Relaxed structures: SnSe

Hydrostatic pressure was applied to SnSe. The atoms and the lattice relaxed at each pressure.

SnSe (Fmm2), relaxed in rVV10 (our DFT code):
{"group": "Fmm2", "cell": {"a": 6.122, "b": 12.817, "c": 6.135}, "sites": [["Se", "8c", 0, 0.1447, 0.4802], ["Sn", "8c", 0, 0.139, 0.9953]]}

SnSe (Fmm2), relaxed in r2SCAN+rVV10 (our DFT code):
{"group": "Fmm2", "cell": {"a": 5.989, "b": 12.742, "c": 6.017}, "sites": [["Se", "8c", 0, 0.1488, 0.4759], ["Sn", "8c", 0, 0.1385, 0.9996]]}

SnSe (started in Fmm2), at 1 GPa, relaxed in rVV10 (our DFT code):
{"group": "I4/mmm", "cell": {"a": 4.291, "c": 12.618}, "sites": [["Se", "4e", 0, 0, 0.3572], ["Sn", "4e", 0, 0, 0.1373]]}

SnSe (started in Fmm2), at 1 GPa, relaxed in rev-vdW-DF2 (VASP):
{"group": "I4/mmm", "cell": {"a": 4.229, "c": 12.5}, "sites": [["Se", "4e", 0, 0, 0.3567], ["Sn", "4e", 0, 0, 0.1369]]}

SnSe (started in Fmm2), at 1 GPa, relaxed in vdW-DF3-opt2 (Quantum ESPRESSO) (doubtful):
{"group": "I4/mmm", "cell": {"a": 4.222, "c": 12.469}, "sites": [["Se", "4e", 0, 0, 0.3569], ["Sn", "4e", 0, 0, 0.1369]]}

SnSe (started in Fmm2), at 1 GPa, relaxed in r2SCAN+rVV10 (our DFT code):
{"group": "I4/mmm", "cell": {"a": 4.196, "c": 12.512}, "sites": [["Se", "4e", 0, 0, 0.3538], ["Sn", "4e", 0, 0, 0.1365]]}

SnSe (started in Fmm2), at 1 GPa, relaxed in LDA (CP2K) (doubtful):
{"group": "I4/mmm", "cell": {"a": 4.132, "c": 12.149}, "sites": [["Se", "4e", 0, 0, 0.3588], ["Sn", "4e", 0, 0, 0.1353]]}

SnSe (started in Fmm2), at 2 GPa, relaxed in rVV10 (our DFT code):
{"group": "I4/mmm", "cell": {"a": 4.259, "c": 12.476}, "sites": [["Se", "4e", 0, 0, 0.1416], ["Sn", "4e", 0, 0, 0.3639]]}

SnSe (started in Fmm2), at 2 GPa, relaxed in rev-vdW-DF2 (VASP):
{"group": "I4/mmm", "cell": {"a": 4.197, "c": 12.351}, "sites": [["Se", "4e", 0, 0, 0.3582], ["Sn", "4e", 0, 0, 0.1356]]}

SnSe (started in Fmm2), at 2 GPa, relaxed in vdW-DF3-opt2 (Quantum ESPRESSO) (doubtful):
{"group": "I4/mmm", "cell": {"a": 4.19, "c": 12.323}, "sites": [["Se", "4e", 0, 0, 0.3584], ["Sn", "4e", 0, 0, 0.1355]]}

SnSe (started in Fmm2), at 2 GPa, relaxed in r2SCAN+rVV10 (our DFT code):
{"group": "I4/mmm", "cell": {"a": 4.165, "c": 12.368}, "sites": [["Se", "4e", 0, 0, 0.3553], ["Sn", "4e", 0, 0, 0.1351]]}

SnSe (started in Fmm2), at 2 GPa, relaxed in LDA (CP2K) (doubtful):
{"group": "I4/mmm", "cell": {"a": 4.105, "c": 12.025}, "sites": [["Se", "4e", 0, 0, 0.3601], ["Sn", "4e", 0, 0, 0.1339]]}

SnSe (started in Fmm2), at 3 GPa, relaxed in rVV10 (our DFT code):
{"group": "I4/mmm", "cell": {"a": 4.229, "c": 12.362}, "sites": [["Se", "4e", 0, 0, 0.1405], ["Sn", "4e", 0, 0, 0.3649]]}

SnSe (started in Fmm2), at 3 GPa, relaxed in rev-vdW-DF2 (VASP):
{"group": "I4/mmm", "cell": {"a": 4.168, "c": 12.235}, "sites": [["Se", "4e", 0, 0, 0.3593], ["Sn", "4e", 0, 0, 0.1346]]}

SnSe (started in Fmm2), at 3 GPa, relaxed in vdW-DF3-opt2 (Quantum ESPRESSO) (doubtful):
{"group": "I4/mmm", "cell": {"a": 4.161, "c": 12.21}, "sites": [["Se", "4e", 0, 0, 0.3595], ["Sn", "4e", 0, 0, 0.1344]]}

SnSe (started in Fmm2), at 3 GPa, relaxed in r2SCAN+rVV10 (our DFT code):
{"group": "I4/mmm", "cell": {"a": 4.136, "c": 12.252}, "sites": [["Se", "4e", 0, 0, 0.3566], ["Sn", "4e", 0, 0, 0.134]]}

SnSe (started in Fmm2), at 3 GPa, relaxed in LDA (CP2K) (doubtful):
{"group": "I4/mmm", "cell": {"a": 4.081, "c": 11.921}, "sites": [["Se", "4e", 0, 0, 0.3611], ["Sn", "4e", 0, 0, 0.133]]}

SnSe (started in Fmm2), at 4 GPa, relaxed in rVV10 (our DFT code):
{"group": "I4/mmm", "cell": {"a": 4.202, "c": 12.265}, "sites": [["Se", "4e", 0, 0, 0.3603], ["Sn", "4e", 0, 0, 0.1341]]}

SnSe (started in Fmm2), at 4 GPa, relaxed in rev-vdW-DF2 (VASP):
{"group": "I4/mmm", "cell": {"a": 4.14, "c": 12.136}, "sites": [["Se", "4e", 0, 0, 0.3602], ["Sn", "4e", 0, 0, 0.1335]]}

SnSe (started in Fmm2), at 4 GPa, relaxed in vdW-DF3-opt2 (Quantum ESPRESSO) (doubtful):
{"group": "I4/mmm", "cell": {"a": 4.134, "c": 12.111}, "sites": [["Se", "4e", 0, 0, 0.3604], ["Sn", "4e", 0, 0, 0.1334]]}

SnSe (started in Fmm2), at 4 GPa, relaxed in r2SCAN+rVV10 (our DFT code):
{"group": "I4/mmm", "cell": {"a": 4.111, "c": 12.155}, "sites": [["Se", "4e", 0, 0, 0.3576], ["Sn", "4e", 0, 0, 0.1331]]}

SnSe (started in Fmm2), at 4 GPa, relaxed in LDA (CP2K) (doubtful):
{"group": "I4/mmm", "cell": {"a": 4.059, "c": 11.832}, "sites": [["Se", "4e", 0, 0, 0.362], ["Sn", "4e", 0, 0, 0.1322]]}
